Monoclinic Pb3SeOI2 from first principles

This crystal was modelled from Pb3S2I2 (C2/m) by making a 1 + 1 superlattice of S and Se (100) planes (on the ordered crystal's own axes), then replacing S by O.

Method
The geometry is from HSE06 (VASP, 520 eV cutoff) under symmetry constraints. Single-point runs followed with r2SCAN+rVV10 (VASP). Values from r2SCAN (VASP) and the machine-learned potential SevenNet-0 follow a separate relaxation.

Computing times, on virtual CPUs of a shared Intel Xeon server
Method | k-points | One run
HSE06 (VASP) | 3×3×2 | 8.1 min on 6 CPUs
r2SCAN (VASP) | 7×7×4 | 3.1 min on 4 CPUs
r2SCAN+rVV10 (VASP) | 7×7×4 | 8 min on 2 CPUs
SevenNet-0 | n/a | under 1 s on 1 CPU
One run is the wall time to compute the 7-atom cell from scratch, at fixed geometry with those k-points, plus any analysis of its bands, orbitals and charges, which differs between methods. Semilocal runs correct the energies, forces and stresses of HSE06 (VASP) for a coarse k-mesh, and a single run's time leaves them out.

A machine-learned potential finds that this structure, once disturbed, distorts and gains at least 31 meV per atom. Spin-orbit coupling is left out of the properties listed below, though the crystal holds I and Pb. The formation energy's elemental references include the I2 molecule. The HSE06 k-mesh is coarse, which can put its gap about 0.1 eV off.

Structure
The crystal is monoclinic (Cm). Its primitive cell in extended XYZ format, in Å:
7
Lattice="-4.1385 0 0 2.0693 1.0253 -7.1057 0 -8.4595 -0.0677" pbc="T T T"
Se -2.069 -7.601 -1.699
O 0 0.306 -4.515
I -2.069 -4.835 -5.662
I 0 -2.792 -1.988
Pb 0 -0.302 -0.08
Pb -2.069 -0.887 -3.94
Pb 0 -6.193 -3.636

Properties
Property | Method and value
Band gap (eV) | HSE06 gives 2.12, r2SCAN gives 1.69, r2SCAN+rVV10 gives 1.72
Formation energy (eV/atom) | HSE06 gives −0.733, r2SCAN gives −0.851, SevenNet-0 gives −0.745
Volume per atom (Å³) | HSE06 gives 35.58, r2SCAN gives 33.96, SevenNet-0 gives 35.33
Harmonic-mean electron mass (m_e) | r2SCAN gives 0.318

In HSE06 the gap is indirect.

Stability
At 0 K, SevenNet-0 finds it unstable against strain.